Relaxed structures: Sr2HfTiO6

The amount of N in Sr2HfTiO6 was varied, by putting it in place of one O atom (6-fold site) in cells of 20 and 10 atoms. In each cell the atoms and the lattice relaxed.

N substituting for O (6-fold site) in Sr2HfTiO6 (I4/m), 8.33% N, spin-polarized, relaxed in PBEsol (VASP):
20
Lattice="-5.6007 0 0 0 -5.6007 0 0 0 8.1204" pbc="T T T"
O -3.925 -4.399 0.005
O -1.202 -3.925 0.005
Ti -2.8 -2.8 0
O -4.399 -1.675 0.005
O -1.675 -1.202 0.005
Hf 0 0 0.032
O -2.8 -2.8 1.985
Sr 0 -2.8 2.037
Sr -2.8 0 2.037
O 0 0 2.069
O -1.613 -4.476 4.048
O -4.476 -3.988 4.048
O -1.125 -1.613 4.048
O -3.988 -1.125 4.048
Hf -2.8 -2.8 4.063
Ti 0 0 4.061
N 0 0 6.022
O -2.8 -2.8 6.134
Sr 0 -2.8 6.095
Sr -2.8 0 6.095

N substituting for O (6-fold site) in Sr2HfTiO6 (I4/m), 16.7% N, spin-polarized, relaxed in PBEsol (VASP):
10
Lattice="-5.608 0 0 0 5.608 0 -2.804 -2.804 -4.0884" pbc="T T T"
Ti -5.608 0 -4.084
Hf -2.804 2.804 -4.054
N -5.608 0 -2.112
Sr -2.804 0 -2.032
Sr -5.608 2.804 -2.032
O -2.804 2.804 -2.008
O -3.934 1.198 -0.008
O -1.198 1.674 -0.008
O -4.41 3.934 -0.008
O -1.674 4.41 -0.008
